Relaxed structures: CaLaAlO4

Biaxial strain was applied to CaLaAlO4 in the (110) plane. Positive strain is tensile. The atoms and the rest of the lattice relaxed, so that the only stress is the imposed one.

CaLaAlO4 (I4mm), +1% biaxial strain in the (110) plane, relaxed in PBE (VASP):
{"group": "Fmm2", "cell": {"a": 5.248, "b": 5.336, "c": 12.495}, "sites": [["Al", "4a", 0, 0, 0.9883], ["Ca", "4a", 0, 0, 0.3587], ["La", "4a", 0, 0, 0.6438], ["O", "4a", 0, 0, 0.1705], ["O", "4a", 0, 0, 0.8358], ["O", "8b", 0.25, 0.25, 0.0014]]}

CaLaAlO4 (I4mm), +2% biaxial strain in the (110) plane, relaxed in PBE (VASP):
{"group": "Fmm2", "cell": {"a": 5.214, "b": 5.389, "c": 12.619}, "sites": [["Al", "4a", 0, 0, 0.9871], ["Ca", "4a", 0, 0, 0.3583], ["La", "4a", 0, 0, 0.6435], ["O", "4a", 0, 0, 0.1714], ["O", "4a", 0, 0, 0.8361], ["O", "8b", 0.25, 0.25, 0.0017]]}

CaLaAlO4 (I4mm), +3% biaxial strain in the (110) plane, relaxed in PBE (VASP):
{"group": "Fmm2", "cell": {"a": 5.182, "b": 5.441, "c": 12.742}, "sites": [["Al", "4a", 0, 0, 0.9858], ["Ca", "4a", 0, 0, 0.3578], ["La", "4a", 0, 0, 0.643], ["O", "4a", 0, 0, 0.1726], ["O", "4a", 0, 0, 0.8366], ["O", "8b", 0.25, 0.25, 0.0021]]}

CaLaAlO4 (I4mm), +3% biaxial strain in the (110) plane, other dimensions held, relaxed in PBE (VASP):
{"group": "Fmm2", "cell": {"a": 5.283, "b": 5.441, "c": 12.742}, "sites": [["Al", "4a", 0, 0, 0.9865], ["Ca", "4a", 0, 0, 0.3578], ["La", "4a", 0, 0, 0.6427], ["O", "4a", 0, 0, 0.1717], ["O", "4a", 0, 0, 0.8368], ["O", "8b", 0.25, 0.25, 0.0022]]}
